Relaxed structures: CuGaO2

In CuGaO2, every Ga atom was replaced by Al, Sc or In. Each began in the structure of CuGaO2, and the atoms and the lattice relaxed within its symmetry.

CuScO2 (R3m), relaxed in PBE (VASP):
{"group": "R3m", "cell": {"a": 3.477, "c": 14.925}, "sites": [["Cu", "3a", 0, 0, 0.5137], ["O", "3a", 0, 0, 0.3672], ["O", "3a", 0, 0, 0.8696], ["Sc", "3a", 0, 0, 0.9995]]}

CuAlO2 (R3m), held on the lattice of CuGaO2, relaxed in PBE (VASP):
{"group": "R3m", "cell": {"a": 3.291, "c": 16.061}, "sites": [["Al", "3a", 0, 0, 0.9947], ["Cu", "3a", 0, 0, 0.5136], ["O", "3a", 0, 0, 0.3567], ["O", "3a", 0, 0, 0.885]]}
